Relaxed structures: Cd5ZnS2Se4

One point defect at a time was put into Cd5ZnS2Se4: S vacancy (site 1 of 2); Cd vacancy (site 3 of 5). The perfect cell has 36 atoms. Its lattice was held, and the atoms relaxed.

Cd5ZnS2Se4 (Cm), relaxed in r2SCAN+rVV10:
{"group": "Cm", "cell": {"a": 15.547, "b": 4.192, "c": 10.01, "beta": 105.45}, "sites": [["Cd", "2a", 0.1088, 0, 0.2192], ["Cd", "2a", 0.2183, 0.5, 0.952], ["Cd", "2a", 0.2781, 0.5, 0.5575], ["Cd", "2a", 0.3906, 0, 0.2703], ["Cd", "2a", 0.4497, 0, 0.8897], ["S", "2a", 0.0155, 0.5, 0.1495], ["S", "2a", 0.2352, 0, 0.1014], ["Se", "2a", 0.0695, 0.5, 0.7471], ["Se", "2a", 0.1737, 0, 0.4895], ["Se", "2a", 0.347, 0.5, 0.8265], ["Se", "2a", 0.4097, 0.5, 0.4363], ["Zn", "2a", 0.0553, 0, 0.6092]]}

A neutral S vacancy (site 1 of 2) in Cd5ZnS2Se4 (Cm), 36-atom cell, relaxed in r2SCAN:
35
Lattice="-7.8084 -6.3231 0.0065 -7.8084 6.3231 0.0065 2.6661 0 -9.6984" pbc="T T T"
Cd -8.475 -0.489 -9.428
Cd -0.666 2.597 -9.434
Cd -0.856 -2.108 -9.27
Cd -4.559 -4.284 -8.583
Cd -4.559 0.068 -8.583
Cd -4.603 4.215 -8.612
Se -10.842 -0.071 -8.094
Se -3.034 2.179 -8.1
Se -3.189 -2.108 -8.015
Se -6.876 4.215 -7.266
Se -6.869 -4.147 -7.242
Se -6.869 -0.069 -7.242
Zn 0.746 0.055 -5.975
Zn -7.063 2.052 -5.969
Zn -7.037 -2.108 -5.757
Cd -10.55 -0.101 -5.461
Cd -2.741 2.209 -5.467
Cd -2.838 -2.108 -5.407
Se -1.4 0.018 -4.758
Se -9.209 2.089 -4.751
Se -9.188 -2.108 -4.44
Se -13.008 0.077 -4.294
Se -5.199 2.031 -4.301
Se -5.18 -2.108 -4.135
Cd -5.928 4.215 -3.127
Cd -5.418 -4.215 -2.53
Cd -5.418 0 -2.53
Cd -1.213 0.064 -2.113
Cd -9.022 2.044 -2.106
Cd -9.318 -2.108 -1.604
S -7.773 4.215 -1.456
S -7.717 -4.183 -1.388
S -7.717 -0.032 -1.388
S -3.442 0.154 -0.892
S -11.251 1.953 -0.886

A neutral S vacancy (site 1 of 2) in Cd5ZnS2Se4 (Cm), 36-atom cell, relaxed in PBEsol:
35
Lattice="-7.7441 -6.2705 0.0101 -7.7441 6.2705 0.0101 2.6487 0 -9.6194" pbc="T T T"
Cd -0.646 2.583 -9.36
Cd -8.39 -0.493 -9.349
Cd -0.848 -2.09 -9.198
Cd -4.516 -4.252 -8.512
Cd -4.516 0.071 -8.512
Cd -4.554 4.18 -8.543
Se -10.737 -0.071 -8.025
Se -2.993 2.161 -8.035
Se -3.16 -2.09 -7.948
Se -6.807 -4.11 -7.183
Se -6.807 -0.07 -7.183
Se -6.814 4.18 -7.213
Zn 0.74 0.049 -5.929
Zn -7.004 2.041 -5.919
Zn -6.978 -2.09 -5.705
Cd -2.815 -2.09 -5.359
Cd -10.466 -0.107 -5.41
Cd -2.722 2.197 -5.42
Se -1.394 0.022 -4.718
Se -9.138 2.069 -4.707
Se -9.11 -2.09 -4.384
Se -12.898 0.081 -4.254
Se -5.154 2.009 -4.264
Se -5.134 -2.09 -4.091
Cd -5.877 4.18 -3.095
Cd -5.372 -4.182 -2.501
Cd -5.372 0.002 -2.501
Cd -1.209 0.059 -2.094
Cd -8.953 2.032 -2.084
Cd -9.234 -2.09 -1.576
S -7.657 -4.152 -1.374
S -7.657 -0.028 -1.374
S -7.713 4.18 -1.441
S -3.417 0.16 -0.877
S -11.161 1.931 -0.867

A neutral S vacancy (site 1 of 2) in Cd5ZnS2Se4 (Cm), 36-atom cell, relaxed in r2SCAN+rVV10:
35
Lattice="-7.7733 -6.2885 0.0081 -7.7733 6.2885 0.0081 2.6562 0 -9.6512" pbc="T T T"
Cd -8.439 -0.507 -9.4
Cd -0.666 2.603 -9.408
Cd -0.847 -2.096 -9.226
Cd -4.581 4.192 -8.557
Cd -4.546 -4.263 -8.535
Cd -4.546 0.07 -8.535
Se -10.784 -0.067 -8.058
Se -3.01 2.163 -8.066
Se -3.174 -2.096 -7.98
Se -6.849 -4.122 -7.21
Se -6.849 -0.071 -7.21
Se -6.845 4.192 -7.224
Zn 0.745 0.056 -5.945
Zn -7.028 2.041 -5.937
Zn -7.002 -2.096 -5.728
Cd -2.825 -2.096 -5.383
Cd -10.501 -0.1 -5.435
Cd -2.728 2.196 -5.443
Se -1.39 0.017 -4.732
Se -9.163 2.079 -4.724
Se -9.142 -2.096 -4.411
Se -12.941 0.082 -4.27
Se -5.168 2.014 -4.278
Se -5.153 -2.096 -4.113
Cd -5.877 4.192 -3.093
Cd -5.395 -4.19 -2.508
Cd -5.395 -0.002 -2.508
Cd -1.207 0.06 -2.1
Cd -8.98 2.036 -2.092
Cd -9.29 -2.096 -1.609
S -7.688 -4.154 -1.38
S -7.688 -0.038 -1.38
S -7.729 4.192 -1.44
S -3.426 0.161 -0.879
S -11.199 1.935 -0.871

A neutral Cd vacancy (site 3 of 5) in Cd5ZnS2Se4 (Cm), 36-atom cell, relaxed in r2SCAN:
35
Lattice="-7.8084 -6.3231 0.0065 -7.8084 6.3231 0.0065 2.6661 0 -9.6984" pbc="T T T"
Cd -0.903 -2.108 -9.266
Cd -8.676 -0.068 -9.256
Cd -0.868 2.176 -9.263
Cd -4.682 4.215 -8.74
Cd -4.632 -4.247 -8.644
Cd -4.632 0.031 -8.644
Se -3.238 -2.108 -8.005
Se -11.02 -0.031 -7.986
Se -3.211 2.139 -7.992
Se -6.92 4.215 -7.269
Se -6.885 -4.225 -7.23
Se -6.885 0.009 -7.23
Zn -7.016 -2.108 -5.896
Zn 0.781 -0.02 -5.88
Zn -7.027 2.128 -5.874
Cd -2.844 -2.108 -5.397
Cd -10.737 -0.038 -5.357
Cd -2.928 2.145 -5.363
Se -9.188 -2.108 -4.728
Se -1.431 0.029 -4.742
Se -9.239 2.079 -4.735
Se -5.224 -2.108 -4.192
Se -13.076 -0.163 -4.187
Se -5.267 2.271 -4.193
Cd -5.372 -4.333 -2.646
Cd -5.372 0.118 -2.646
Cd -8.929 -2.108 -2.061
Cd -1.098 -0.077 -2.087
Cd -8.906 2.184 -2.081
S -7.641 -4.244 -1.46
S -7.641 0.028 -1.46
S -7.58 4.215 -1.512
S -11.179 -2.108 -0.985
S -3.423 0.024 -0.976
S -11.231 2.084 -0.969

A neutral Cd vacancy (site 3 of 5) in Cd5ZnS2Se4 (Cm), 36-atom cell, relaxed in PBEsol:
35
Lattice="-7.7441 -6.2705 0.0101 -7.7441 6.2705 0.0101 2.6487 0 -9.6194" pbc="T T T"
Cd -0.899 -2.09 -9.194
Cd -8.596 -0.075 -9.178
Cd -0.852 2.165 -9.189
Cd -4.647 4.18 -8.676
Cd -4.586 -4.216 -8.576
Cd -4.586 0.035 -8.576
Se -3.209 -2.09 -7.934
Se -10.922 -0.037 -7.913
Se -3.177 2.127 -7.923
Se -6.821 -4.191 -7.173
Se -6.821 0.011 -7.173
Se -6.861 4.18 -7.213
Zn -6.951 -2.09 -5.847
Zn 0.788 -0.018 -5.83
Zn -6.956 2.108 -5.82
Cd -2.817 -2.09 -5.344
Cd -10.661 -0.04 -5.3
Cd -2.916 2.13 -5.31
Se -9.111 -2.09 -4.681
Se -1.418 0.034 -4.7
Se -9.162 2.056 -4.69
Se -5.175 -2.09 -4.148
Se -12.968 -0.206 -4.118
Se -5.224 2.296 -4.128
Cd -5.325 -4.307 -2.629
Cd -5.325 0.127 -2.629
Cd -1.094 -0.08 -2.065
Cd -8.838 2.17 -2.054
Cd -8.855 -2.09 -2.033
S -7.576 -4.212 -1.45
S -7.576 0.031 -1.45
S -7.496 4.18 -1.514
S -11.104 -2.09 -0.994
S -3.396 0.027 -0.965
S -11.14 2.064 -0.955

A neutral Cd vacancy (site 3 of 5) in Cd5ZnS2Se4 (Cm), 36-atom cell, relaxed in r2SCAN+rVV10:
35
Lattice="-7.7733 -6.2885 0.0081 -7.7733 6.2885 0.0081 2.6562 0 -9.6512" pbc="T T T"
Cd -0.903 -2.096 -9.221
Cd -8.63 -0.078 -9.215
Cd -0.857 2.174 -9.223
Cd -4.66 4.192 -8.707
Cd -4.61 -4.23 -8.601
Cd -4.61 0.037 -8.601
Se -3.224 -2.096 -7.964
Se -10.962 -0.035 -7.939
Se -3.188 2.131 -7.947
Se -6.851 -4.205 -7.192
Se -6.851 0.013 -7.192
Se -6.885 4.192 -7.237
Zn -6.976 -2.096 -5.868
Zn 0.783 -0.023 -5.847
Zn -6.991 2.12 -5.839
Cd -2.831 -2.096 -5.364
Cd -10.704 -0.047 -5.315
Cd -2.93 2.143 -5.323
Se -9.138 -2.096 -4.705
Se -1.427 0.036 -4.719
Se -9.201 2.06 -4.711
Se -5.198 -2.096 -4.162
Se -13.025 -0.209 -4.135
Se -5.252 2.305 -4.144
Cd -5.347 -4.322 -2.634
Cd -5.347 0.129 -2.634
Cd -1.085 -0.087 -2.077
Cd -8.859 2.183 -2.069
Cd -8.903 -2.096 -2.048
S -7.608 -4.219 -1.454
S -7.608 0.027 -1.454
S -7.496 4.192 -1.527
S -11.17 -2.096 -1.019
S -3.4 0.024 -0.974
S -11.174 2.072 -0.966
